Relaxed structures: BaPtIrGe2

One point defect at a time was put into BaPtIrGe2: Ir vacancy; Pt-on-Ir antisite; Ir interstitial. The perfect cell has 25 atoms. Its lattice was held, and the atoms relaxed.

BaPtIrGe2 (I-4m2), relaxed in PBEsol:
{"group": "I-4m2", "cell": {"a": 4.076, "c": 12.723}, "sites": [["Ba", "2a", 0, 0, 0], ["Ge", "4e", 0, 0, 0.3603], ["Ir", "2c", 0, 0.5, 0.25], ["Pt", "2d", 0, 0.5, 0.75]]}

A neutral Ir vacancy in BaPtIrGe2 (I-4m2), 25-atom cell, relaxed in PBEsol:
{"group": "I-4", "cell": {"a": 9.115, "c": 12.723}, "sites": [["Ba", "2d", 0, 0.5, 0.75], ["Ba", "8g", 0.1032, 0.7992, 0.2498], ["Ge", "4f", 0, 0.5, 0.1095], ["Ge", "8g", 0.0941, 0.8005, 0.8882], ["Ge", "8g", 0.0942, 0.8206, 0.5929], ["Ir", "8g", 0.1078, 0.2986, 0.9993], ["Pt", "2a", 0, 0, 0], ["Pt", "8g", 0.1, 0.3087, 0.5036]]}

A neutral Pt-on-Ir antisite in BaPtIrGe2 (I-4m2), 25-atom cell, relaxed in PBEsol:
{"group": "I-4", "cell": {"a": 9.115, "c": 12.723}, "sites": [["Ba", "2d", 0, 0.5, 0.75], ["Ba", "8g", 0.0991, 0.801, 0.2512], ["Ge", "4f", 0, 0.5, 0.1114], ["Ge", "8g", 0.1009, 0.8001, 0.8892], ["Ge", "8g", 0.1023, 0.7944, 0.6119], ["Ir", "8g", 0.0987, 0.3, 0.0002], ["Pt", "2a", 0, 0, 0], ["Pt", "2b", 0, 0, 0.5], ["Pt", "8g", 0.1, 0.299, 0.4997]]}

A neutral Ir interstitial in BaPtIrGe2 (I-4m2), 25-atom cell, relaxed in PBEsol:
26
Lattice="6.1143 2.0381 -6.3616 2.0381 -6.1143 -6.3616 -2.0381 6.1143 -6.3616" pbc="T T T"
Ir 4.056 1.927 -16.052
Pt 6.088 -0.074 -16.041
Ge 6.038 1.885 -14.565
Ir 4.763 6.055 -12.761
Ba 4.015 -0.094 -12.722
Ba 3.964 3.464 -12.711
Ge 2.15 6.043 -11.255
Ge 5.973 -2.047 -10.876
Ge 6.036 1.903 -10.886
Ge 2.092 -2.061 -10.844
Ge 2.057 1.871 -10.809
Ir 2.02 4.041 -9.685
Pt -0.049 1.934 -9.535
Pt 4.041 -2.069 -9.37
Ir 2.076 -0.09 -9.352
Ir 6.093 -0.074 -9.436
Pt 4.073 1.922 -9.365
Ge 0.069 4.061 -8.279
Ge 4.075 -4.244 -8.248
Ge 3.967 4.08 -8.208
Ge 4.214 -0.074 -7.828
Ba 1.931 -2.118 -6.366
Ba 1.899 2.001 -6.37
Ba 1.914 -5.649 -6.329
Pt 2.083 -0.077 -3.385
Ir -0.037 1.942 -3.188
